Relaxed structures: Ga2Al3P2As3

Films of Ga2Al3P2As3 with (010) faces were cut to different thicknesses. Each has the bulk's composition, and bare surfaces. Indices refer to the conventional cell of the ordered crystal (Cm). The in-plane lattice was held at the bulk's, and all atoms relaxed.

Ga2Al3P2As3 (Cm), relaxed in PBEsol (VASP):
{"group": "Cm", "cell": {"a": 13.096, "b": 3.951, "c": 9.672, "beta": 119.53}, "sites": [["Al", "2a", 0.1997, 0, 0.7906], ["Al", "2a", 0.2959, 0.5, 0.1979], ["Al", "2a", 0.3956, 0, 0.6012], ["As", "2a", 0.0004, 0, 0.7539], ["As", "2a", 0.3004, 0.5, 0.9473], ["As", "2a", 0.4004, 0, 0.3508], ["Ga", "2a", 0.0058, 0, 0.0107], ["Ga", "2a", 0.1031, 0.5, 0.3997], ["P", "2a", 0.1011, 0.5, 0.1539], ["P", "2a", 0.1977, 0, 0.5441]]}

The (010) surface of Ga2Al3P2As3 (Cm), 4.0 Å film, relaxed in PBEsol (VASP):
20
Lattice="11.8404 0.0001 0 -2.6279 9.3081 0 0 0 14.9755" pbc="T T F"
As 5.034 2.381 6.185
As -0.221 4.259 6.225
As 6.391 6.148 6.168
P 10.338 0.549 6.418
P 1.083 7.982 6.392
Ga 10.054 2.705 7.24
Ga 4.801 4.599 7.152
Al 3.505 0.826 7.276
Al -0.436 6.449 7.276
Al 6.171 8.315 7.263
Al 6.798 1.795 7.7
Al 1.565 3.661 7.713
Al 8.112 5.48 7.699
Ga 2.819 7.359 7.735
Ga -2.433 9.253 7.824
P 8.317 3.328 8.583
P 3.104 5.203 8.558
As 1.784 1.494 8.808
As 9.64 7.035 8.791
As 4.385 8.913 8.75

The (010) surface of Ga2Al3P2As3 (Cm), 5.9 Å film, relaxed in PBEsol (VASP):
30
Lattice="11.8404 0.0001 0 -2.6279 9.3081 0 0 0 16.9509" pbc="T T F"
As 5.285 2.339 6.238
As 0.017 4.166 6.241
As 6.605 6.024 6.238
P 10.512 0.505 6.339
P 1.358 7.879 6.336
Al 3.522 0.788 6.878
Ga 10.03 2.71 6.901
Ga 4.75 4.61 6.891
Al -0.414 6.474 6.874
Al 6.167 8.33 6.881
Ga 11.532 0.122 8.475
As 1.785 1.454 8.475
Al 6.356 1.994 8.475
P 8.366 3.31 8.475
Al 1.106 3.847 8.475
P 3.09 5.195 8.475
Al 7.654 5.606 8.475
As 9.661 7.066 8.475
Ga 2.379 7.479 8.475
As 4.405 8.917 8.475
Ga 10.03 2.71 10.05
Al 3.522 0.788 10.073
Ga 4.75 4.61 10.06
Al -0.414 6.474 10.077
Al 6.167 8.33 10.07
P 10.512 0.505 10.612
P 1.358 7.879 10.615
As 5.285 2.339 10.713
As 0.017 4.166 10.71
As 6.605 6.024 10.713

The (010) surface of Ga2Al3P2As3 (Cm), 7.9 Å film, relaxed in PBEsol (VASP):
40
Lattice="11.8404 0.0001 0 -2.6279 9.3081 0 0 0 18.9264" pbc="T T F"
As 5.267 2.349 6.207
As 0.009 4.165 6.194
As 6.6 6.026 6.199
P 1.379 7.878 6.35
P 10.515 0.498 6.356
Al 3.586 0.769 6.994
Ga 10.094 2.691 7.007
Ga 4.807 4.6 6.997
Al -0.347 6.445 6.977
Al 6.225 8.296 7
Al 6.456 1.959 8.327
Al 1.207 3.807 8.318
Al 7.759 5.57 8.327
Ga 11.635 0.079 8.386
Ga 2.471 7.458 8.401
As 1.844 1.433 8.538
P 8.427 3.286 8.524
P 3.144 5.181 8.53
As 9.731 7.039 8.527
As 4.47 8.898 8.55
P 10.379 0.527 10.397
As 5.125 2.385 10.4
As -0.136 4.244 10.377
As 6.45 6.087 10.389
P 1.193 7.94 10.402
Ga 9.705 2.804 10.526
Ga 4.4 4.733 10.54
Al 3.153 0.916 10.599
Al -0.779 6.613 10.599
Al 5.814 8.461 10.609
Al 6.887 1.792 11.95
Al 1.619 3.642 11.926
Al 8.192 5.423 11.933
Ga 2.86 7.345 11.919
Ga -2.427 9.254 11.93
P 8.613 3.224 12.577
P 3.281 5.152 12.571
As 1.994 1.372 12.728
As -1.968 7.003 12.719
As 4.616 8.819 12.733
